Crystal record: TiVNi2SiGe3 (C2/m)

TiVNi2SiGe3 was built from TiVNi2Si4 (Pmm2; itself made from TiSi by substitution) by rearranging the Ti and V atoms into a pattern of space group I4/mmm, then replacing 75% of the Si by Ge in an ordered pattern.

How was it computed?
The geometry is from r2SCAN (VASP, 500 eV cutoff) under symmetry constraints. Values from PBEsol (GPAW) follow a separate relaxation.

Computing times, on virtual CPUs of a shared Intel Xeon server
Method | k-points | One run
r2SCAN (VASP) | 10×10×10 | not given
PBEsol (GPAW) | 10×10×10 | 6.3 min on 8 CPUs
One run is the wall time to compute the 8-atom cell from scratch, at fixed geometry with those k-points, plus any analysis of its bands, orbitals and charges, which differs between methods.

A machine-learned potential finds that this structure, once disturbed, distorts and gains at least 28 meV per atom. The properties listed below are for a state with no moment on Ni. The density of states is a broadened average over interpolated bands, and can be 20% or more from the value at the Fermi level itself.

Where are the atoms?
The crystal is monoclinic (C2/m). Its primitive cell in JSON:
{"lattice_angstrom": [[4.1415, -3.4803, -0.0047], [-4.1415, -3.4803, -0.0047], [0.0, 3.4749, -3.6858]], "species": ["Ge", "Ge", "Ge", "Si", "Ti", "V", "Ni", "Ni"], "fractional": [[0.9839, 0.9839, 0.4492], [0.4839, 0.4839, 0.4492], [0.9839, 0.4839, 0.9492], [0.4839, 0.9839, 0.9492], [0.9839, 0.4839, 0.4492], [0.4839, 0.9839, 0.4492], [0.4839, 0.4839, 0.9492], [0.9839, 0.9839, 0.9492]]}

What does the calculation predict?
Formation energy (eV/atom): r2SCAN gives −0.213, PBEsol gives −0.330
Volume per atom (Å³): r2SCAN gives 13.30, PBEsol gives 13.16
Density of states within 0.4 eV of E_F (states/eV per atom): r2SCAN gives 0.59, PBEsol gives 0.64

It has no band gap in r2SCAN, and the states at the Fermi level are mainly V d and Ni d.

What is known of its stability?
At 0 K, the machine-learned potential MACE-MPA-0 finds it unstable, with imaginary vibration at the zone centre (down to 41i cm⁻¹).